Monoclinic Ga6N3P2As from first principles

Ga6N3P2As was modelled from Al6N3P2As (Pm; itself made from AlP by substitution) by replacing Al by Ga.

Structure relaxed by r2SCAN in the program VASP. Relaxed separately: PBEsol (VASP) and the machine-learned potential SevenNet-0.

Computing times, on virtual CPUs of a shared Intel Xeon server
Method | k-points | One run
r2SCAN (VASP) | 5×9×4 | 2.4 min on 8 CPUs
PBEsol (VASP) | 5×9×4 | 4.5 min on 2 CPUs
MS-PBEl (VASP) | 5×9×4 | 8.3 min on 2 CPUs
SCAN (VASP) | 5×9×4 | 12 min on 2 CPUs
HSE06 (VASP) | 6×10×4 | 2.6 h on 16 CPUs
SevenNet-0 | n/a | under 1 s on 1 CPU
One run is the wall time to compute the 12-atom cell from scratch, at fixed geometry with those k-points, plus any analysis of its bands, orbitals and charges, which differs between methods. HSE06 (VASP) takes its exact exchange from every second k-point along each axis.

The formation energy's elemental references include orthorhombic P. The density of states is a broadened average over interpolated bands, and can be 20% or more from the value at the Fermi level itself.

The crystal is monoclinic (Pm). Its primitive cell in extended XYZ format, in Å:
12
Lattice="6.1589 0 0.054 0 3.5508 0 0.0761 0 8.6172" pbc="T T T"
N 1.218 1.775 7.751
N 2.13 0 5.073
N 2.98 1.775 2.33
Ga 0.321 0 8.274
Ga 2.85 1.775 0.288
Ga 3.948 0 5.792
Ga 1.31 1.775 5.758
Ga 2.227 0 3.09
Ga 4.885 1.775 2.77
P 4.121 0 8.072
P 5.199 1.775 5.065
As 0.101 0 2.02

Property | r2SCAN | PBEsol | SevenNet-0
Formation energy (eV/atom) | −0.355 | −0.286 | −0.154
Volume per atom (Å³) | 15.70 | 15.59 | 16.83
Bulk modulus (GPa) | n/a | n/a | 65
Density of states within 0.4 eV of E_F (states/eV per atom) | 0.02 | 0.04 | n/a

It has no band gap in r2SCAN, and the states at the Fermi level are mainly As p and Ga p.

At 0 K, SevenNet-0 finds no imaginary vibration in a supercell of 48 atoms.